GaAl2N2As (P3m1)

GaAl2N2As was derived from GaAl2P2As (P3m1; itself made from AlP by substitution) by replacing P by N.

The geometry is from PBEsol (VASP, 520 eV cutoff) under symmetry constraints. Values from the machine-learned potential PET-OMat-S and PBE (GPAW) follow a separate relaxation.

Computing times, on virtual CPUs of a shared server
Method | k-points | One run
PBEsol (VASP) | 12×12×4 | not given
PBE (GPAW) | 12×12×4 | 2.1 min on 4 CPUs
PET-OMat-S | n/a | under 1 s on 1 CPU
One run is the wall time to compute the 6-atom cell from scratch, at fixed geometry with those k-points, plus any analysis of its bands, orbitals and charges, which differs between methods.

The density of states is a broadened average over interpolated bands, and can be 20% or more from the value at the Fermi level itself.

The crystal is trigonal, P3m1 (No. 156), with a = 3.294 Å, c = 8.775 Å. Its sites are Al 1c (2/3, 1/3, 0.383), 1b (1/3, 2/3, 0.661); N 1b (1/3, 2/3, 0.442), 1a (0, 0, 0.721); Ga 1a (0, 0, 0.943); As 1c (2/3, 1/3, 0.099).

At 0 K, PBEsol finds no imaginary vibration at the zone centre.

Formation energy (eV/atom): PBEsol gives −0.669, PET-OMat-S gives −0.628
Volume per atom (Å³): PBEsol gives 13.75, PET-OMat-S gives 14.15, PBE gives 14.25
Bulk modulus (GPa): PBEsol gives 123, PET-OMat-S gives 114
Density of states at E_F (states/eV per atom): PBEsol gives 0.18, PBE gives 0.19
Shear modulus (GPa): PBEsol gives 45, PET-OMat-S gives 45
Highest phonon at Γ (cm⁻¹): PBEsol gives 622, PET-OMat-S gives 610

It has no band gap in PBEsol.